Relaxed structures: Rb2SBr3I3

Shear strain was applied to Rb2SBr3I3 between [0001] and [1-100]. The strain is the decrease of the right angle between them, in hundredths of a radian. Indices refer to the conventional cell of the ordered crystal (R3m). On the cubic axes of the simpler crystal in which Br and I aren't told apart, [0001] is of the type <111> and [1-100] is of the type <211>. Only the atoms relaxed in the strained cells.

Rb2SBr3I3 (R3m), +1.5% shear strain between [0001] and [1-100], relaxed in PBEsol (Quantum ESPRESSO):
{"group": "Cm", "cell": {"a": 13.091, "b": 7.635, "c": 7.497, "beta": 124.31}, "sites": [["Br", "2a", 0.2359, 0, 0.2307], ["Br", "4b", 0.0035, 0.2338, 0.7616], ["I", "2a", 0.2547, 0.5, 0.7523], ["I", "4b", 0.0003, 0.2479, 0.2488], ["Rb", "2a", 0.2491, 0.5, 0.2478], ["Rb", "2a", 0.2513, 0, 0.7495], ["S", "2a", 0.0014, 0, 0.999]]}

Rb2SBr3I3 (R3m), +3% shear strain between [0001] and [1-100], relaxed in PBEsol (Quantum ESPRESSO):
{"group": "Cm", "cell": {"a": 13.154, "b": 7.635, "c": 7.443, "beta": 124.13}, "sites": [["Br", "2a", 0.2346, 0, 0.2315], ["Br", "4b", 0.0038, 0.2337, 0.7607], ["I", "2a", 0.2565, 0.5, 0.7521], ["I", "4b", 0.0001, 0.2481, 0.2503], ["Rb", "2a", 0.2479, 0.5, 0.2453], ["Rb", "2a", 0.2516, 0, 0.7499], ["S", "2a", 0.0015, 0, 0.9993]]}

Rb2SBr3I3 (R3m), +4.5% shear strain between [0001] and [1-100], relaxed in PBEsol (Quantum ESPRESSO):
{"group": "Cm", "cell": {"a": 13.217, "b": 7.635, "c": 7.389, "beta": 123.95}, "sites": [["Br", "2a", 0.2337, 0, 0.2351], ["Br", "4b", 0.0057, 0.2337, 0.7616], ["I", "2a", 0.2588, 0.5, 0.7497], ["I", "4b", 0.499, 0.2516, 0.251], ["Rb", "2a", 0.2453, 0.5, 0.2392], ["Rb", "2a", 0.2507, 0, 0.7507], ["S", "2a", 0.002, 0, 0.0002]]}
